Relaxed structures: Al3GaS4F4

In Al3GaS4F4, every Ga atom was replaced by Sc or In. Each began in the structure of Al3GaS4F4, and the atoms and the lattice relaxed within its symmetry.

Al3GaS4F4 (P3m1), relaxed in LDA (SIESTA):
{"group": "P3m1", "cell": {"a": 7.158, "c": 4.846}, "sites": [["Al", "3d", 0.1668, 0.3336, 0.0037], ["F", "1c", "2/3", "1/3", 0.3582], ["F", "3d", 0.1668, 0.3337, 0.3492], ["Ga", "1c", "2/3", "1/3", 0.9912], ["S", "1a", 0, 0, 0.8091], ["S", "3d", 0.0042, 0.5021, 0.8024]]}

ScAl3S4F4 (P3m1), unstable to distortion according to a learned potential, relaxed in rVV10 (our DFT code) (doubtful: two programs disagree under rVV10):
{"group": "P3m1", "cell": {"a": 7.524, "c": 4.933}, "sites": [["Al", "3d", 0.1675, 0.335, 0.9912], ["F", "1c", "2/3", "1/3", 0.3851], ["F", "3d", 0.1637, 0.3275, 0.3309], ["S", "1a", 0, 0, 0.8206], ["S", "3d", 0.0164, 0.5082, 0.8141], ["Sc", "1c", "2/3", "1/3", 0.0098]]}

ScAl3S4F4 (P3m1), unstable to distortion according to a learned potential, relaxed in r2SCAN+D3(BJ) (our DFT code) (doubtful: two programs disagree under rVV10):
{"group": "P3m1", "cell": {"a": 7.44, "c": 4.991}, "sites": [["Al", "3d", 0.1676, 0.3351, 0.9908], ["F", "1c", "2/3", "1/3", 0.386], ["F", "3d", 0.1637, 0.3274, 0.3223], ["S", "1a", 0, 0, 0.824], ["S", "3d", 0.0153, 0.5076, 0.8182], ["Sc", "1c", "2/3", "1/3", 0.0202]]}

ScAl3S4F4 (P3m1), unstable to distortion according to a learned potential, relaxed in LDA (SIESTA) (doubtful: it relaxed to a cell whose proportions differ from the given one's by over 8%):
{"group": "P3m1", "cell": {"a": 7.396, "c": 4.701}, "sites": [["Al", "3d", 0.3325, 0.1662, 0.9913], ["F", "1b", "1/3", "2/3", 0.3914], ["F", "3d", 0.3409, 0.1704, 0.3484], ["S", "1c", "2/3", "1/3", 0.808], ["S", "3d", 0.1585, 0.3171, 0.8014], ["Sc", "1b", "1/3", "2/3", 0.0016]]}

Al3InS4F4 (P3m1), relaxed in rVV10 (our DFT code) (doubtful: two programs disagree under rVV10):
{"group": "P3m1", "cell": {"a": 7.526, "c": 4.909}, "sites": [["Al", "3d", 0.167, 0.334, 0.9982], ["F", "1c", "2/3", "1/3", 0.3901], ["F", "3d", 0.164, 0.3279, 0.3388], ["In", "1c", "2/3", "1/3", 0.9765], ["S", "1a", 0, 0, 0.8256], ["S", "3d", 0.0242, 0.5121, 0.807]]}

Al3InS4F4 (P3m1), relaxed in r2SCAN+D3(BJ) (our DFT code) (doubtful: two programs disagree under rVV10):
{"group": "P3m1", "cell": {"a": 7.448, "c": 4.906}, "sites": [["Al", "3d", 0.1669, 0.3339, 0.9981], ["F", "1c", "2/3", "1/3", 0.3847], ["F", "3d", 0.1639, 0.3278, 0.3346], ["In", "1c", "2/3", "1/3", 0.9791], ["S", "1a", 0, 0, 0.8283], ["S", "3d", 0.0227, 0.5113, 0.8113]]}

Al3InS4F4 (P3m1), relaxed in LDA (SIESTA):
{"group": "P3m1", "cell": {"a": 7.384, "c": 4.73}, "sites": [["Al", "3d", 0.1668, 0.3337, 0.9971], ["F", "1c", "2/3", "1/3", 0.4026], ["F", "3d", 0.1633, 0.3265, 0.3517], ["In", "1c", "2/3", "1/3", 0.9788], ["S", "1a", 0, 0, 0.8122], ["S", "3d", 0.0226, 0.5113, 0.7948]]}

ScAl3S4F4 (P3m1), held on the lattice of Al3GaS4F4, relaxed in HSE06+D3 (VASP) (doubtful: two programs disagree under rVV10):
{"group": "P3m1", "cell": {"a": 7.246, "c": 5.175}, "sites": [["Al", "3d", 0.1675, 0.3351, 0.9906], ["F", "1c", "2/3", "1/3", 0.3998], ["F", "3d", 0.1633, 0.3266, 0.3107], ["S", "1a", 0, 0, 0.8171], ["S", "3d", 0.0091, 0.5046, 0.8185], ["Sc", "1c", "2/3", "1/3", 0.0482]]}

ScAl3S4F4 (P3m1), held on the lattice of Al3GaS4F4, relaxed in rVV10 (our DFT code) (doubtful: two programs disagree under rVV10):
{"group": "P3m1", "cell": {"a": 7.314, "c": 5.011}, "sites": [["Al", "3d", 0.1674, 0.3348, 0.9924], ["F", "1c", "2/3", "1/3", 0.3983], ["F", "3d", 0.1637, 0.3273, 0.3266], ["S", "1a", 0, 0, 0.8122], ["S", "3d", 0.0125, 0.5063, 0.8088], ["Sc", "1c", "2/3", "1/3", 0.0305]]}

ScAl3S4F4 (P3m1), held on the lattice of Al3GaS4F4, relaxed in r2SCAN+D3(BJ) (our DFT code) (doubtful: two programs disagree under rVV10):
{"group": "P3m1", "cell": {"a": 7.232, "c": 5.028}, "sites": [["Al", "3d", 0.1674, 0.3348, 0.9916], ["F", "1c", "2/3", "1/3", 0.4005], ["F", "3d", 0.1634, 0.3268, 0.3205], ["S", "1a", 0, 0, 0.8137], ["S", "3d", 0.0113, 0.5057, 0.8116], ["Sc", "1c", "2/3", "1/3", 0.0387]]}

ScAl3S4F4 (P3m1), held on the lattice of Al3GaS4F4, relaxed in LDA (SIESTA):
{"group": "P3m1", "cell": {"a": 7.159, "c": 4.843}, "sites": [["Al", "3d", 0.1673, 0.3346, 0.0058], ["F", "1c", "2/3", "1/3", 0.5968], ["F", "3d", 0.1634, 0.3268, 0.66], ["S", "1a", 0, 0, 0.1992], ["S", "3d", 0.0114, 0.5057, 0.2032], ["Sc", "1c", "2/3", "1/3", 0.9724]]}
